Relaxed structures: In3Ga3Se4Te2

In a sheet of In3Ga3Se4Te2, every In atom was replaced by Na, Au, Hg or Tl. Each began in the structure of In3Ga3Se4Te2, and the atoms and the in-plane lattice relaxed within its symmetry.

A sheet of In3Ga3Se4Te2, relaxed in r2SCAN (VASP):
12
Lattice="10.5849 0.0004 0 -0.7538 3.9225 0 0 0 18.6193" pbc="T T F"
Te 2.146 0.412 6.52
Se 5.283 3.049 6.568
Se 9.127 1.754 6.821
In 6.757 1.299 7.871
Ga 9.773 3.912 7.923
In 3.071 2.624 7.979
Ga 0 0 10.385
In 6.782 1.303 10.637
Ga 2.967 2.604 10.599
Se 2.159 0.415 11.541
Se 9.244 1.776 11.563
Te 5.119 3.017 12.133

A sheet of In3Ga3Se4Te2, relaxed in PBEsol (VASP):
12
Lattice="10.4898 0.0011 0 -0.7468 3.8859 0 0 0 18.6193" pbc="T T F"
Te 2.129 0.409 6.523
Se 5.23 3.02 6.55
Se 9.05 1.739 6.802
In 6.695 1.287 7.871
Ga 9.682 3.875 7.933
In 3.051 2.601 7.993
Ga 9.735 3.885 10.383
In 6.723 1.292 10.619
Ga 2.944 2.581 10.596
Se 2.137 0.411 11.557
Se 9.159 1.76 11.582
Te 5.079 2.991 12.131

A sheet of Na3Ga3Se4Te2, unstable to distortion according to a learned potential, relaxed in r2SCAN (VASP):
12
Lattice="9.5199 -0.0628 0 -0.7014 3.6497 0 0 0 18.8474" pbc="T T F"
Se 7.485 1.438 5.496
Te 1.955 0.376 6.328
Ga 8.139 3.456 6.594
Na 5.217 1.003 7.278
Na 2.01 2.279 8.943
Ga 7.581 3.349 9.019
Se 5.17 2.886 9.476
Se 8.982 1.726 10.119
Se 2.668 0.513 11.329
Na 6.738 1.295 11.631
Ga 3.749 2.613 11.638
Te 5.139 2.88 13.796

A sheet of Na3Ga3Se4Te2, unstable to distortion according to a learned potential, relaxed in PBEsol (VASP):
12
Lattice="9.4303 -0.031 0 -0.6832 3.5553 0 0 0 18.8474" pbc="T T F"
Se 7.401 1.422 5.397
Te 1.93 0.371 6.284
Ga 8.035 3.387 6.582
Na 5.179 0.995 7.171
Na 2.005 2.228 8.886
Ga 7.584 3.301 9.001
Se 5.136 2.83 9.514
Se 8.953 1.721 10.197
Se 2.571 0.494 11.317
Ga 3.695 2.553 11.649
Na 6.794 1.306 11.798
Te 5.019 2.808 13.851

A sheet of Au3Ga3Se4Te2, unstable to distortion according to a learned potential, relaxed in r2SCAN (VASP):
12
Lattice="10.6366 0.1019 0 -0.7199 3.7459 0 0 0 18.4366" pbc="T T F"
Te 1.628 0.313 5.722
Se 8.718 1.675 6.77
Au 2.656 2.453 6.817
Ga 9.646 3.796 7.586
Au 6.673 1.282 8.056
Se 4.608 2.828 8.248
Ga 0.247 0.047 9.963
Ga 3.568 2.628 10.411
Se 2.566 0.493 10.947
Au 7.368 1.416 11.262
Se 9.816 1.886 11.314
Te 5.454 2.99 12.187

A sheet of Au3Ga3Se4Te2, unstable to distortion according to a learned potential, relaxed in PBEsol (VASP):
12
Lattice="10.5477 0.1042 0 -0.7127 3.7085 0 0 0 18.4366" pbc="T T F"
Te 1.642 0.316 5.716
Se 8.631 1.659 6.755
Au 2.67 2.436 6.83
Ga 9.583 3.764 7.568
Au 6.648 1.278 8.127
Se 4.6 2.807 8.28
Ga 0.241 0.046 9.938
Ga 3.516 2.598 10.425
Se 2.508 0.482 10.997
Au 7.276 1.398 11.171
Se 9.707 1.865 11.294
Te 5.406 2.962 12.181

A sheet of Hg3Ga3Se4Te2, relaxed in r2SCAN (VASP):
12
Lattice="10.9615 0.1442 0 -0.7273 3.7848 0 0 0 18.5051" pbc="T T F"
Se 5.162 2.954 6.102
Te 2.23 0.429 6.492
Hg 7.131 1.37 6.642
Se 9.624 1.849 6.635
Ga 0.013 0.002 7.795
Hg 3.601 2.654 8.179
Ga 10.22 3.926 10.245
Ga 3.011 2.541 10.582
Se 2.121 0.408 11.506
Se 9.666 1.858 11.527
Hg 7.169 1.378 11.57
Te 5.004 2.924 12.401

A sheet of Hg3Ga3Se4Te2, relaxed in PBEsol (VASP):
12
Lattice="10.8034 0.1303 0 -0.7212 3.753 0 0 0 18.5051" pbc="T T F"
Se 5.057 2.918 6.105
Te 2.238 0.43 6.474
Hg 7.042 1.353 6.593
Se 9.53 1.831 6.583
Ga 0.03 0.006 7.801
Hg 3.452 2.609 8.151
Ga 10.079 3.883 10.245
Ga 2.964 2.515 10.569
Se 2.088 0.401 11.544
Hg 7.066 1.358 11.63
Se 9.547 1.835 11.552
Te 4.899 2.887 12.43

A sheet of Tl3Ga3Se4Te2, relaxed in r2SCAN (VASP):
12
Lattice="10.7452 0.0188 0 -0.7584 3.9465 0 0 0 18.6909" pbc="T T F"
Te 2.205 0.424 6.541
Se 5.267 3.058 6.488
Se 9.358 1.798 6.809
Tl 6.875 1.321 7.731
Ga 0.004 0.001 7.908
Tl 3.085 2.639 8.168
Ga 9.978 3.964 10.369
Tl 6.85 1.316 10.564
Ga 3.018 2.626 10.81
Se 9.42 1.81 11.538
Se 2.156 0.414 11.596
Te 5.198 3.045 12.225

A sheet of Tl3Ga3Se4Te2, relaxed in PBEsol (VASP):
12
Lattice="10.6447 0.0167 0 -0.752 3.9133 0 0 0 18.6909" pbc="T T F"
Te 2.191 0.421 6.539
Se 5.2 3.028 6.489
Se 9.277 1.783 6.792
Tl 6.812 1.309 7.737
Ga 0.004 0.001 7.917
Tl 3.057 2.616 8.172
Ga 9.883 3.928 10.366
Tl 6.793 1.305 10.554
Ga 2.985 2.603 10.796
Se 2.128 0.409 11.619
Se 9.329 1.793 11.554
Te 5.159 3.02 12.211

A sheet of Au3Ga3Se4Te2, held on the lattice of In3Ga3Se4Te2, relaxed in r2SCAN (VASP):
12
Lattice="10.5824 -0.0012 0 -0.7542 3.9247 0 0 0 18.6193" pbc="T T F"
Te 1.558 0.299 5.896
Au 2.524 2.52 6.895
Se 8.649 1.662 6.997
Ga 9.51 3.862 7.772
Au 6.532 1.255 8.176
Se 4.528 2.905 8.259
Ga 0.275 0.053 10.138
Ga 3.55 2.717 10.452
Se 2.634 0.506 11.003
Au 7.351 1.413 11.336
Se 9.814 1.886 11.444
Te 5.488 3.09 12.171

A sheet of Au3Ga3Se4Te2, held on the lattice of In3Ga3Se4Te2, relaxed in PBEsol (VASP):
12
Lattice="10.4866 -0.0014 0 -0.7475 3.8897 0 0 0 18.6193" pbc="T T F"
Te 1.414 0.272 5.891
Au 2.404 2.479 6.854
Se 8.518 1.637 7.128
Ga 9.408 3.825 7.876
Se 4.419 2.866 8.17
Au 6.405 1.231 8.296
Ga 0.345 0.066 10.205
Ga 3.527 2.694 10.388
Se 2.666 0.512 11.084
Au 7.39 1.42 11.131
Se 9.804 1.884 11.526
Te 5.547 3.083 11.99
